Relaxed structures: TiGeSi

In TiGeSi, every Ti atom was replaced by Mo or W. Each began in the structure of TiGeSi, and the atoms and the lattice relaxed within its symmetry.

WGeSi (Fdd2), held on the lattice of TiGeSi, relaxed in r2SCAN:
{"group": "Fdd2", "cell": {"a": 4.909, "b": 8.638, "c": 8.421}, "sites": [["Ge", "8a", 0, 0, 0.4093], ["Si", "8a", 0, 0, 0.0846], ["W", "8a", 0, 0, 0.7561]]}

WGeSi (Fdd2), held on the lattice of TiGeSi, relaxed in PBEsol:
{"group": "Fdd2", "cell": {"a": 4.878, "b": 8.618, "c": 8.347}, "sites": [["Ge", "8a", 0, 0, 0.4103], ["Si", "8a", 0, 0, 0.0847], ["W", "8a", 0, 0, 0.7551]]}
